Crystal record: Hf3WAl2C2 (P3m1)

This crystal was derived from Hf3MoAl2C2 (P3m1; itself made from TiTaAlC by substitution) by replacing Mo by W.

We optimised the atoms and lattice with plane-wave PBEsol in our DFT code, keeping the symmetry. For comparison we relaxed it with the machine-learned potential PET-OMAD-S and PBE (VASP).

Computing times, on virtual CPUs of a shared Intel Xeon (Granite Rapids) server
Method | k-points | One run
PBEsol (our DFT code) | 13×13×3 | 1.7 min on 1 CPU
PBE (VASP) | 13×13×3 | not given
r2SCAN (our DFT code) | 13×13×3 | 90 s on 1 CPU
PET-OMAD-S | n/a | under 1 s on 1 CPU
One run is the wall time to compute the 8-atom cell from scratch, at fixed geometry with those k-points, plus any analysis of its bands, orbitals and charges, which differs between methods.

The density of states is a broadened average over interpolated bands, and can be 20% or more from the value at the Fermi level itself. The formation energy's elemental references include diamond-cubic C.

Property | Method and value
Formation energy (eV/atom) | PBEsol gives −0.578, PET-OMAD-S gives −0.566, PBE gives −0.571
Volume per atom (Å³) | PBEsol gives 15.29, PET-OMAD-S gives 15.29, PBE gives 15.68
Bulk modulus (GPa) | PBEsol gives 162, PET-OMAD-S gives 145
Density of states at E_F (states/eV per atom) | PBEsol gives 0.30, PBE gives 0.30
Shear modulus (GPa) | PBEsol gives 119, PET-OMAD-S gives 95

It has no band gap in PBEsol, and the states at the Fermi level are mainly Hf d and W d.

At 0 K, PBEsol finds no imaginary vibration in a supercell of 144 atoms.

data_Hf3WAl2C2
_symmetry_space_group_name_H-M 'P3m1'
_symmetry_Int_Tables_number 156
_cell_length_a 3.174
_cell_length_b 3.174
_cell_length_c 14.026
_cell_angle_alpha 90
_cell_angle_beta 90
_cell_angle_gamma 120
loop_
_atom_site_label
_atom_site_fract_x
_atom_site_fract_y
_atom_site_fract_z
C1 0 0 0.4902
C2 0 0 0.0035
Al1 0.3333 0.6667 0.7468
Al2 0.6667 0.3333 0.2601
W1 0.3333 0.6667 0.4103
Hf1 0.6667 0.3333 0.9141
Hf2 0.3333 0.6667 0.0945
Hf3 0.6667 0.3333 0.5805